Relaxed structures: La2OS2

Films of La2OS2 with (010) faces were cut to different thicknesses. Each has the bulk's composition, and bare surfaces. Indices refer to the conventional cell of the ordered crystal (Pnma). The in-plane lattice was held at the bulk's, and all atoms relaxed.

La2OS2 (Pnma), relaxed in PBEsol (Quantum ESPRESSO):
{"group": "Pnma", "cell": {"a": 15.624, "b": 4.053, "c": 7.041}, "sites": [["La", "4c", 0.0379, 0.75, 0.2103], ["La", "4c", 0.1764, 0.75, 0.7613], ["O", "4c", 0.0336, 0.75, 0.8641], ["S", "4c", 0.1105, 0.25, 0.5109], ["S", "4c", 0.1706, 0.25, 0.0414]]}

The (010) surface of La2OS2 (Pnma), 4.1 Å film, relaxed in PBEsol (Quantum ESPRESSO):
20
Lattice="7.0407 0 0 0 15.6242 0 0 0 15.0255" pbc="T T F"
S 4.287 4.862 5.834
S 6.274 12.674 5.834
O 0.057 1.12 6.581
O 3.464 8.932 6.581
La 6.359 3.248 6.858
La 5.09 7.297 6.883
La 4.202 11.06 6.858
La 5.471 15.109 6.883
S 0.565 5.919 7.194
S 2.955 13.731 7.194
S 4.085 1.893 7.831
S 6.476 9.705 7.831
La 1.57 0.515 8.143
La 1.951 8.327 8.143
La 2.839 4.564 8.168
La 0.681 12.377 8.168
O 3.577 6.692 8.445
O 6.984 14.504 8.445
S 0.767 2.95 9.192
S 2.753 10.762 9.192

The (010) surface of La2OS2 (Pnma), 6.1 Å film, relaxed in PBEsol (Quantum ESPRESSO):
30
Lattice="7.0407 0 0 0 15.6242 0 0 0 17.051" pbc="T T F"
O 6.797 1.47 5.506
O 3.764 9.282 5.506
S 4.292 5.368 6.371
S 6.269 13.18 6.371
La 6.152 3.219 6.511
La 2.626 7.735 6.482
La 4.409 11.031 6.511
La 0.894 15.547 6.482
S 0.625 5.695 6.754
S 2.895 13.507 6.754
S 4.426 2.012 8.526
S 0.933 2.273 8.526
La 2.623 4.538 8.526
La 5.727 6.85 8.526
O 3.398 7.144 8.526
S 6.135 9.824 8.526
S 2.588 10.085 8.526
La 0.897 12.351 8.526
La 4.834 14.662 8.526
O 0.123 14.956 8.526
S 0.625 5.695 10.297
S 2.895 13.507 10.297
La 6.152 3.219 10.54
La 4.409 11.031 10.54
La 2.626 7.735 10.569
La 0.894 15.547 10.569
S 4.292 5.368 10.68
S 6.269 13.18 10.68
O 6.797 1.47 11.545
O 3.764 9.282 11.545

The (010) surface of La2OS2 (Pnma), 8.1 Å film, relaxed in PBEsol (Quantum ESPRESSO):
40
Lattice="7.0407 0 0 0 15.6242 0 0 0 19.0765" pbc="T T F"
S 3.845 5.335 6.313
S 6.716 13.147 6.313
O 6.583 1.157 6.435
O 3.978 8.969 6.435
La 5.815 3.316 6.68
La 4.746 11.128 6.68
S 0.078 6.037 6.82
S 3.442 13.85 6.82
La 1.713 0.593 6.877
La 1.808 8.406 6.877
La 4.916 7.492 8.138
La 5.645 15.304 8.138
S 3.891 2.021 8.219
S 6.67 9.833 8.219
La 2.135 4.952 8.385
La 1.385 12.764 8.385
O 2.531 7.326 8.621
O 0.989 15.138 8.621
S 0.612 2.653 8.737
S 2.909 10.465 8.737
S 4.132 5.159 10.339
S 6.429 12.971 10.339
O 6.051 0.486 10.456
O 4.51 8.298 10.456
La 5.656 2.86 10.691
La 4.905 10.672 10.691
La 1.395 0.32 10.938
S 0.371 5.791 10.857
La 2.125 8.132 10.938
S 3.15 13.603 10.857
La 5.233 7.219 12.2
La 5.328 15.031 12.2
S 3.599 1.775 12.257
S 6.962 9.587 12.257
La 2.295 4.496 12.396
La 1.225 12.309 12.396
O 3.062 6.655 12.641
O 0.458 14.467 12.641
S 0.324 2.477 12.763
S 3.196 10.289 12.763
